Relaxed structures: InGaSe2

A second layer was laid on a sheet of InGaSe2, in different stackings. The atoms and the in-plane lattice relaxed, and the threefold axis kept the layers from sliding.

A sheet of InGaSe2, two layers, parallel, Se over In, relaxed in PBE+D3(BJ) (VASP):
8
Lattice="3.8939 0 0 -1.947 3.3723 0 0 0 26.1858" pbc="T T F"
Se 0 0 6.454
Ga 0 2.248 7.591
In 0 2.248 10.215
Se 0 0 11.579
Se 0 2.248 14.609
Ga 1.947 1.124 15.742
In 1.947 1.124 18.366
Se 0 2.248 19.733

A sheet of InGaSe2, two layers, turned 180°, Se over In, relaxed in PBE+D3(BJ) (VASP):
8
Lattice="3.8915 0 0 -1.9458 3.3702 0 0 0 26.1858" pbc="T T F"
Se 0 0 6.419
Ga 0 2.247 7.557
In 0 2.247 10.181
Se 0 0 11.546
Se 0 2.247 14.641
Ga 0 0 15.776
In 0 0 18.4
Se 0 2.247 19.768
